Crystal record: FeGe2F6 (P-1)

This crystal was built from CrGe2F6 (P-1) by replacing Cr by Fe.

How was it computed?
We optimised the atoms and lattice with plane-wave rev-vdW-DF2 in VASP, keeping the symmetry. We then ran G0W0@HSE06 (VASP), r2SCAN+rVV10 (VASP) and the hybrid HSE06 (VASP) on the result.

Computing times, on virtual CPUs of a shared Intel Xeon server
Method | k-points | One run
rev-vdW-DF2 (VASP) | 4×5×5 | not given
r2SCAN+rVV10 (VASP) | 4×5×5 | not given
HSE06 (VASP) | 2×3×3 | not given
G0W0@HSE06 (VASP) | 2×2×2 | not given
evGW0@r2SCAN (VASP) | 2×2×2 | not given
PBEsol+DMFT (w2dynamics) | 8×8×6 | 11 min on 8 CPUs
One run is the wall time to compute the 9-atom cell from scratch, at fixed geometry with those k-points, plus any analysis of its bands, orbitals and charges, which differs between methods. DMFT's k-points and times are for primitive cells, which can have fewer atoms, and one run covers its bands and all the iterations of its loop.

The relaxed crystal lies within 0.1 Å of the higher symmetry C2/m. In a test of crystals so near a higher symmetry, about one in twenty had stopped over 1 meV per atom short of its minimum. The G0W0@HSE06 gap is rough, as its basis and k-mesh aren't fully converged. The spins were started parallel, and another order may lie lower.

Where are the atoms?
The crystal is triclinic (P-1). Its primitive cell in fractional coordinates:
a, b, c = 5.905, 5.098, 5.12 Å; α, β, γ = 67.26°, 86.88°, 87.17°
F 0.243 0.7118 0.2316
F 0.757 0.2882 0.7684
F 0.0338 0.2438 0.2439
F 0.9662 0.7562 0.7561
F 0.241 0.2361 0.7088
F 0.759 0.7639 0.2912
Fe 0 0 0
Ge 0.3269 0.3204 0.3196
Ge 0.6731 0.6796 0.6804

Fe has 6 F at 2.06 to 2.10 Å; Ge has 3 F at 1.88 to 1.91 Å.

What does the calculation predict?
Property | Method and value
Band gap (eV) | rev-vdW-DF2 gives 0.15, G0W0@HSE06 gives 4.76, r2SCAN+rVV10 gives 1.07, HSE06 gives 3.46
Formation energy (eV/atom) | rev-vdW-DF2 gives −2.087
Spin moment per atom (μB) | rev-vdW-DF2 gives 0.44, r2SCAN+rVV10 gives 0.44, HSE06 gives 0.44
Volume per atom (Å³) | rev-vdW-DF2 gives 15.76

The rev-vdW-DF2 gap is so narrow that the bands may be crossed or inverted. The self-consistent evGW0@r2SCAN in the program VASP gives a band gap of 4.29 eV. Dynamical mean-field theory (PBEsol+DMFT in w2dynamics; U = 7.2 eV and J = 0.82 eV on Fe d; a static U of 12 eV on F p) describes the paramagnet at 600 K. Such results depend on U and J, and a gap is typically 0.6 eV off. The paramagnet is an insulator, whose states are 97% Fe d just below the gap and 0% just above. It has a gap of about 3.3 eV and unscreened d moments of up to 3.9 μB.